Crystal record: EuCu5Ni4Sn4 (I4/mcm)

The starting structure is that of NdCu9Sn4 (I4/mcm), with Nd replaced by Eu, and the Cu on one of its sites replaced by Ni.

Method
VASP relaxed the atoms and the lattice in PBE+U, with PBE PAW potentials (Ni_pv, Cu, Sn_d, Eu), a 520 eV cutoff, Gaussian smearing of 0.1 eV, U = 6 eV on Eu f and 4×4×4 k-points along the computed cell's own vectors. The spins are collinear and spin–orbit coupling is left out, so no moment has an orbital part. An atom's moment is the part within a sphere round it, so the atoms' moments needn't add up to the cell's. In a test, a search of spin orders like the one below ended with antiparallel spins for three in four known antiferromagnets, and with parallel ones for seven in eight ferromagnets.

Computing times, on virtual CPUs of a shared Intel Xeon server
Method | k-points | Work | Runs | Total CPU time
PBE+U (VASP) | 4×4×4 | 1 cell of 28 atoms, relaxed | 4 | 56 h
A total includes any relaxation, mostly from another method's geometry, and further runs for band edges, spin states, other properties or references, whose cells and meshes can differ.

The PBE+U formation energy is against the pure elements, each relaxed by the same method, and has no fitted corrections. In a test on known compounds, such values lay typically 0.05 eV per atom from measured enthalpies, and over 0.18 in one case of ten. It doesn't show whether the crystal is stable against other compounds.

Structure
The crystal is tetragonal (I4/mcm). Its 28-atom cell in POSCAR format:
EuCu5Ni4Sn4
1.0
-4.2903 4.2903 6.2178
4.2903 -4.2903 6.2178
4.2903 4.2903 -6.2178
Ni Cu Sn Eu
8 10 8 2
Direct
0.2049 0.0549 0.2598
0.5549 0.7049 0.2598
0.7049 0.4451 0.15
0.7951 0.9451 0.7402
0.0549 0.7951 0.85
0.9451 0.2049 0.15
0.2951 0.5549 0.85
0.4451 0.2951 0.7402
0.7831 0.0684 0.5
0.7169 0.2169 0.2853
0.0684 0.5684 0.2853
0.2169 0.9316 0.5
0.9316 0.4316 0.7147
0.2831 0.7831 0.7147
0.4316 0.7169 0.5
0.5 0 0.5
0 0.5 0.5
0.5684 0.2831 0.5
0.3096 0.4337 0.5
0.8096 0.3096 0.8759
0.6904 0.5663 0.5
0.9337 0.8096 0.5
0.0663 0.1904 0.5
0.5663 0.0663 0.8759
0.1904 0.6904 0.1241
0.4337 0.9337 0.1241
0.75 0.75 0
0.25 0.25 0

Spin moments in μB, in the same order of atoms:
PBE+U: 0.06 0.06 0.06 0.06 0.06 0.06 0.06 0.06 0.00 0.00 0.00 0.00 0.00 0.00 0.00 0.01 0.01 0.00 0.00 0.00 0.00 0.00 0.00 0.00 0.00 0.00 6.73 6.73

Results
Property | Method and value
Net spin moment of the 28-atom cell | PBE+U gives 14.83 μB
Formation energy | PBE+U gives −0.154 eV/atom
Volume | PBE+U gives 16.35 Å³ per atom

In PBE+U the state given has parallel spins, and no gap or one of under 0.1 eV. Its spins started with sizes of 1.5 μB on Ni and 7 μB on Eu. The crystal was first relaxed from a start with the spin of Eu opposed to those of the 3d metals, and two other patterns of signs were then tried at that geometry. The first state is the one given. The nearest other had antiparallel spins that cancel, and lay 3 meV per atom of Eu above it. So small a difference leaves the true order open. The relaxation kept the symmetry of the atoms and their starting spins. Any distortions of under 0.02 Å were then averaged out.